Relaxed structures: Hf2PdSb3

In Hf2PdSb3, every Hf atom was replaced by Sc, Ti or Ta. Each began in the structure of Hf2PdSb3, and the atoms and the lattice relaxed within its symmetry.

Hf2PdSb3 (P-4m2), relaxed in r2SCAN (VASP):
{"group": "P-4m2", "cell": {"a": 3.937, "c": 8.544}, "sites": [["Hf", "2g", 0, 0.5, 0.2622], ["Pd", "1a", 0, 0, 0], ["Sb", "1b", 0.5, 0.5, 0], ["Sb", "2g", 0, 0.5, 0.6219]]}

Hf2PdSb3 (P-4m2), relaxed in PBEsol (VASP):
{"group": "P-4m2", "cell": {"a": 3.905, "c": 8.45}, "sites": [["Hf", "2g", 0, 0.5, 0.2605], ["Pd", "1a", 0, 0, 0], ["Sb", "1b", 0.5, 0.5, 0], ["Sb", "2g", 0, 0.5, 0.6208]]}

Hf2PdSb3 (P-4m2), relaxed in LDA (GPAW):
{"group": "P-4m2", "cell": {"a": 3.868, "c": 8.374}, "sites": [["Hf", "2g", 0, 0.5, 0.2607], ["Pd", "1a", 0, 0, 0], ["Sb", "1b", 0.5, 0.5, 0], ["Sb", "2g", 0, 0.5, 0.6211]]}

Hf2PdSb3 (P-4m2), relaxed in TPSS (VASP):
{"group": "P-4m2", "cell": {"a": 3.937, "c": 8.497}, "sites": [["Hf", "2g", 0, 0.5, 0.2608], ["Pd", "1a", 0, 0, 0], ["Sb", "1b", 0.5, 0.5, 0], ["Sb", "2g", 0, 0.5, 0.622]]}

Hf2PdSb3 (P-4m2), relaxed in r2SCAN-L (VASP):
{"group": "P-4m2", "cell": {"a": 3.953, "c": 8.544}, "sites": [["Hf", "2g", 0, 0.5, 0.2631], ["Pd", "1a", 0, 0, 0], ["Sb", "1b", 0.5, 0.5, 0], ["Sb", "2g", 0, 0.5, 0.6229]]}

Hf2PdSb3 (P-4m2), relaxed in HSE06 (VASP):
{"group": "P-4m2", "cell": {"a": 3.908, "c": 8.563}, "sites": [["Hf", "2g", 0, 0.5, 0.2639], ["Pd", "1a", 0, 0, 0], ["Sb", "1b", 0.5, 0.5, 0], ["Sb", "2g", 0, 0.5, 0.6197]]}

Hf2PdSb3 (P-4m2), relaxed in BLYP (SIESTA):
{"group": "P-4m2", "cell": {"a": 4.062, "c": 8.676}, "sites": [["Hf", "2g", 0, 0.5, 0.2625], ["Pd", "1a", 0, 0, 0], ["Sb", "1b", 0.5, 0.5, 0], ["Sb", "2g", 0, 0.5, 0.626]]}

Sc2PdSb3 (P-4m2), relaxed in PBEsol (VASP):
{"group": "P-4m2", "cell": {"a": 3.884, "c": 8.738}, "sites": [["Pd", "1a", 0, 0, 0], ["Sb", "1b", 0.5, 0.5, 0], ["Sb", "2g", 0, 0.5, 0.6129], ["Sc", "2g", 0, 0.5, 0.2569]]}

Sc2PdSb3 (P-4m2), relaxed in r2SCAN-L (VASP):
{"group": "P-4m2", "cell": {"a": 3.947, "c": 8.795}, "sites": [["Pd", "1a", 0, 0, 0], ["Sb", "1b", 0.5, 0.5, 0], ["Sb", "2g", 0, 0.5, 0.6194], ["Sc", "2g", 0, 0.5, 0.2616]]}

Ti2PdSb3 (P-4m2), relaxed in r2SCAN (VASP):
{"group": "P-4m2", "cell": {"a": 3.847, "c": 8.249}, "sites": [["Pd", "1a", 0, 0, 0], ["Sb", "1b", 0.5, 0.5, 0], ["Sb", "2g", 0, 0.5, 0.6237], ["Ti", "2g", 0, 0.5, 0.2633]]}

Ti2PdSb3 (P-4m2), relaxed in PBEsol (VASP):
{"group": "P-4m2", "cell": {"a": 3.816, "c": 8.124}, "sites": [["Pd", "1a", 0, 0, 0], ["Sb", "1b", 0.5, 0.5, 0], ["Sb", "2g", 0, 0.5, 0.6241], ["Ti", "2g", 0, 0.5, 0.2616]]}

Ti2PdSb3 (P-4m2), relaxed in r2SCAN-L (VASP):
{"group": "P-4m2", "cell": {"a": 3.861, "c": 8.244}, "sites": [["Pd", "1a", 0, 0, 0], ["Sb", "1b", 0.5, 0.5, 0], ["Sb", "2g", 0, 0.5, 0.6247], ["Ti", "2g", 0, 0.5, 0.2641]]}

Ta2PdSb3 (P-4m2), relaxed in PBEsol (VASP):
{"group": "P-4m2", "cell": {"a": 3.803, "c": 8.263}, "sites": [["Pd", "1a", 0, 0, 0], ["Sb", "1b", 0.5, 0.5, 0], ["Sb", "2g", 0, 0.5, 0.6174], ["Ta", "2g", 0, 0.5, 0.2615]]}

Ta2PdSb3 (P-4m2), relaxed in LDA (GPAW):
{"group": "P-4m2", "cell": {"a": 3.766, "c": 8.203}, "sites": [["Pd", "1a", 0, 0, 0], ["Sb", "1b", 0.5, 0.5, 0], ["Sb", "2g", 0, 0.5, 0.6171], ["Ta", "2g", 0, 0.5, 0.2616]]}

Ta2PdSb3 (P-4m2), relaxed in TPSS (VASP):
{"group": "P-4m2", "cell": {"a": 3.827, "c": 8.3}, "sites": [["Pd", "1a", 0, 0, 0], ["Sb", "1b", 0.5, 0.5, 0], ["Sb", "2g", 0, 0.5, 0.6181], ["Ta", "2g", 0, 0.5, 0.2616]]}

Ta2PdSb3 (P-4m2), relaxed in r2SCAN-L (VASP):
{"group": "P-4m2", "cell": {"a": 3.853, "c": 8.316}, "sites": [["Pd", "1a", 0, 0, 0], ["Sb", "1b", 0.5, 0.5, 0], ["Sb", "2g", 0, 0.5, 0.6185], ["Ta", "2g", 0, 0.5, 0.2621]]}

Ta2PdSb3 (P-4m2), relaxed in HSE06 (VASP):
{"group": "P-4m2", "cell": {"a": 3.801, "c": 8.311}, "sites": [["Pd", "1a", 0, 0, 0], ["Sb", "1b", 0.5, 0.5, 0], ["Sb", "2g", 0, 0.5, 0.6169], ["Ta", "2g", 0, 0.5, 0.2628]]}

Ta2PdSb3 (P-4m2), relaxed in BLYP (SIESTA):
{"group": "P-4m2", "cell": {"a": 3.971, "c": 8.4}, "sites": [["Pd", "1a", 0, 0, 0], ["Sb", "1b", 0.5, 0.5, 0], ["Sb", "2g", 0, 0.5, 0.6211], ["Ta", "2g", 0, 0.5, 0.26]]}

Ta2PdSb3 (P-4m2), held on the lattice of Hf2PdSb3, relaxed in r2SCAN (VASP):
{"group": "P-4m2", "cell": {"a": 3.937, "c": 8.544}, "sites": [["Pd", "1a", 0, 0, 0], ["Sb", "1b", 0.5, 0.5, 0], ["Sb", "2g", 0, 0.5, 0.6189], ["Ta", "2g", 0, 0.5, 0.2604]]}

Ta2PdSb3 (P-4m2), held on the lattice of Hf2PdSb3, relaxed in PBEsol (VASP):
{"group": "P-4m2", "cell": {"a": 3.905, "c": 8.45}, "sites": [["Pd", "1a", 0, 0, 0], ["Sb", "1b", 0.5, 0.5, 0], ["Sb", "2g", 0, 0.5, 0.6186], ["Ta", "2g", 0, 0.5, 0.2601]]}

Ta2PdSb3 (P-4m2), held on the lattice of Hf2PdSb3, relaxed in r2SCAN-L (VASP):
{"group": "P-4m2", "cell": {"a": 3.953, "c": 8.544}, "sites": [["Pd", "1a", 0, 0, 0], ["Sb", "1b", 0.5, 0.5, 0], ["Sb", "2g", 0, 0.5, 0.6198], ["Ta", "2g", 0, 0.5, 0.2608]]}
